Relaxed structures: H2P2ZrO6

In H2P2ZrO6, every P atom was replaced by As or Sb. Each began in the structure of H2P2ZrO6, and the atoms and the lattice relaxed within its symmetry.

H2P2ZrO6 (P-3m1), relaxed in rVV10 (our DFT code) (doubtful: two programs disagree under rVV10):
{"group": "P-3m1", "cell": {"a": 5.516, "c": 5.344}, "sites": [["H", "2d", "1/3", "2/3", 0.4289], ["O", "6i", 0.1791, 0.3582, 0.7758], ["P", "2d", "1/3", "2/3", 0.6916], ["Zr", "1a", 0, 0, 0]]}

H2P2ZrO6 (P-3m1), relaxed in r2SCAN+D3(BJ) (our DFT code) (doubtful: two programs disagree under rVV10):
{"group": "P-3m1", "cell": {"a": 5.463, "c": 5.299}, "sites": [["H", "2d", "1/3", "2/3", 0.43], ["O", "6i", 0.1796, 0.3592, 0.7769], ["P", "2d", "1/3", "2/3", 0.6929], ["Zr", "1a", 0, 0, 0]]}

H2As2ZrO6 (P-3m1), unstable to distortion according to a learned potential, relaxed in LDA (Quantum ESPRESSO):
{"group": "P-3m1", "cell": {"a": 5.633, "c": 5.135}, "sites": [["As", "2d", "1/3", "2/3", 0.6657], ["H", "2d", "1/3", "2/3", 0.3719], ["O", "6i", 0.1712, 0.3425, 0.7697], ["Zr", "1a", 0, 0, 0]]}

H2Sb2ZrO6 (P-3m1), unstable to distortion according to a learned potential, relaxed in HSE06+D3 (VASP) (doubtful: two programs disagree under rVV10):
{"group": "P-3m1", "cell": {"a": 5.972, "c": 5.714}, "sites": [["H", "2d", "1/3", "2/3", 0.3947], ["O", "6i", 0.1629, 0.3258, 0.7901], ["Sb", "2d", "1/3", "2/3", 0.6898], ["Zr", "1a", 0, 0, 0]]}

H2Sb2ZrO6 (P-3m1), unstable to distortion according to a learned potential, relaxed in rVV10 (our DFT code) (doubtful: it relaxed to a cell whose proportions differ from the given one's by over 8%):
{"group": "P-3m1", "cell": {"a": 6.052, "c": 5.324}, "sites": [["H", "2d", "1/3", "2/3", 0.3393], ["O", "6i", 0.1628, 0.3255, 0.7727], ["Sb", "2d", "1/3", "2/3", 0.6601], ["Zr", "1a", 0, 0, 0]]}

H2Sb2ZrO6 (P-3m1), unstable to distortion according to a learned potential, relaxed in r2SCAN+D3(BJ) (our DFT code) (doubtful: two programs disagree under rVV10):
{"group": "P-3m1", "cell": {"a": 5.976, "c": 5.309}, "sites": [["H", "2d", "1/3", "2/3", 0.3449], ["O", "6i", 0.1638, 0.3277, 0.7755], ["Sb", "2d", "1/3", "2/3", 0.6625], ["Zr", "1a", 0, 0, 0]]}

H2Sb2ZrO6 (P-3m1), unstable to distortion according to a learned potential, relaxed in LDA (Quantum ESPRESSO) (doubtful: it relaxed to a cell whose proportions differ from the given one's by over 8%):
{"group": "P-3m1", "cell": {"a": 5.926, "c": 5.03}, "sites": [["H", "2d", "1/3", "2/3", 0.2996], ["O", "6i", 0.164, 0.3281, 0.7672], ["Sb", "2d", "1/3", "2/3", 0.6368], ["Zr", "1a", 0, 0, 0]]}

H2As2ZrO6 (P-3m1), held on the lattice of H2P2ZrO6, relaxed in HSE06+D3 (VASP) (doubtful: two programs disagree under rVV10):
{"group": "P-3m1", "cell": {"a": 5.443, "c": 5.516}, "sites": [["As", "2d", "1/3", "2/3", 0.6678], ["H", "2d", "1/3", "2/3", 0.3973], ["O", "6i", 0.1679, 0.3358, 0.7687], ["Zr", "1a", 0, 0, 0]]}

H2As2ZrO6 (P-3m1), held on the lattice of H2P2ZrO6, relaxed in rVV10 (our DFT code) (doubtful: two programs disagree under rVV10):
{"group": "P-3m1", "cell": {"a": 5.516, "c": 5.345}, "sites": [["As", "2d", "1/3", "2/3", 0.6523], ["H", "2d", "1/3", "2/3", 0.3696], ["O", "6i", 0.1676, 0.3352, 0.7588], ["Zr", "1a", 0, 0, 0]]}

H2As2ZrO6 (P-3m1), held on the lattice of H2P2ZrO6, relaxed in r2SCAN+D3(BJ) (our DFT code) (doubtful: two programs disagree under rVV10):
{"group": "P-3m1", "cell": {"a": 5.463, "c": 5.299}, "sites": [["As", "2d", "1/3", "2/3", 0.6552], ["H", "2d", "1/3", "2/3", 0.374], ["O", "6i", 0.1688, 0.3376, 0.7608], ["Zr", "1a", 0, 0, 0]]}

H2As2ZrO6 (P-3m1), held on the lattice of H2P2ZrO6, relaxed in LDA (Quantum ESPRESSO):
{"group": "P-3m1", "cell": {"a": 5.422, "c": 5.203}, "sites": [["As", "2d", "1/3", "2/3", 0.6463], ["H", "2d", "1/3", "2/3", 0.3569], ["O", "6i", 0.1683, 0.3365, 0.7579], ["Zr", "1a", 0, 0, 0]]}
